Relaxed structures: SbAs

In SbAs, every Sb atom was replaced by P, Sn or Bi. Each began in the structure of SbAs, and the atoms and the lattice relaxed within its symmetry.

PAs (R3m), relaxed in r2SCAN (VASP):
{"group": "R3m", "cell": {"a": 3.626, "c": 10.39}, "sites": [["As", "3a", 0, 0, 0.2753], ["P", "3a", 0, 0, 0.7247]]}

BiAs (R3m), relaxed in LDA (VASP):
{"group": "R3m", "cell": {"a": 4.167, "c": 10.63}, "sites": [["As", "3a", 0, 0, 0.2637], ["Bi", "3a", 0, 0, 0.7363]]}

BiAs (R3m), held on the lattice of SbAs, relaxed in r2SCAN (VASP):
{"group": "R3m", "cell": {"a": 4.068, "c": 11.084}, "sites": [["As", "3a", 0, 0, 0.7338], ["Bi", "3a", 0, 0, 0.2662]]}

BiAs (R3m), held on the lattice of SbAs, relaxed in PBEsol (GPAW):
{"group": "R3m", "cell": {"a": 4.052, "c": 10.503}, "sites": [["As", "3a", 0, 0, 0.7396], ["Bi", "3a", 0, 0, 0.2605]]}

BiAs (R3m), held on the lattice of SbAs, relaxed in LDA (CP2K):
{"group": "R3m", "cell": {"a": 4.033, "c": 10.528}, "sites": [["As", "3a", 0, 0, 0.2626], ["Bi", "3a", 0, 0, 0.7374]]}
